Tetragonal Pb2FeMoO6 from first principles

This crystal was derived from Sr2FeMoO6 (I4/mmm) by rearranging the Fe and Mo atoms into a pattern of space group P4/mmm, then replacing Sr by Pb.

Structure relaxed by r2SCAN in the program VASP. Also run on that structure: TASK (VASP). Relaxed separately: PBEsol (GPAW) and the machine-learned potential PET-OMat-S.

Computing times, on virtual CPUs of a shared Intel Xeon server
Method | k-points | One run
r2SCAN (VASP) | 6×6×8 | not given
r2SCAN (GPAW) | 6×6×8 | 13 min on 8 CPUs
PBEsol (GPAW) | 6×6×8 | 5.3 min on 8 CPUs
TASK (VASP) | 6×6×8 | not given
TPSS (VASP) | 6×6×8 | not given
HSE06 (VASP) | 3×3×5 | not given
PET-OMat-S | n/a | under 1 s on 1 CPU
PBEsol+DMFT (w2dynamics) | 10×6×6 | not given
One run is the wall time to compute the 10-atom cell from scratch, at fixed geometry with those k-points, plus any analysis of its bands, orbitals and charges, which differs between methods. DMFT's k-points and times are for primitive cells, which can have fewer atoms, and one run covers its bands and all the iterations of its loop.

A machine-learned potential finds that this structure, once disturbed, distorts and gains at least 43 meV per atom. r2SCAN tends to overstate a metal's moments. r2SCAN often misses the gap of magnetic compounds like this one. TASK is a meta-GGA for band gaps, whose exchange depends strongly on the kinetic energy density, with LDA correlation. The density of states is a broadened average over interpolated bands, and can be 20% or more from the value at the Fermi level itself. The spins were started parallel, and another order may lie lower.

The crystal is tetragonal, P4/mmm (No. 123), with a = 5.638 Å, c = 3.969 Å. Its sites are O 4j (0.258, 0.258, 0), 1b (0, 0, 1/2), 1d (1/2, 1/2, 1/2); Fe 1a (0, 0, 0); Mo 1c (1/2, 1/2, 0); Pb 2e (0, 1/2, 1/2).

Property | Method and value
Formation energy (eV/atom) | PBEsol gives −1.451
Spin moment per atom (μB) | PBEsol gives 0.33, TASK gives 0.51
Volume per atom (Å³) | PBEsol gives 12.28, PET-OMat-S gives 13.03
Density of states at E_F (states/eV per atom) | PBEsol gives 0.29, TASK gives 0.32

Dynamical mean-field theory (PBEsol+DMFT in w2dynamics; U = 7.2 eV and J = 0.82 eV on Fe d; U = 3.7 eV and J = 0.53 eV on Mo d; a static U of 8 eV on O p) describes the paramagnet at 600 K. Such results depend on U and J, and some true Mott insulators stay metals. The paramagnet is a metal whose carriers scatter off the localised d electrons of Fe, so no mass enhancement is given. It has unscreened d moments of up to 4.6 μB.

At 0 K, PET-OMat-S finds it unstable, with imaginary vibration at the zone centre (down to 553i cm⁻¹).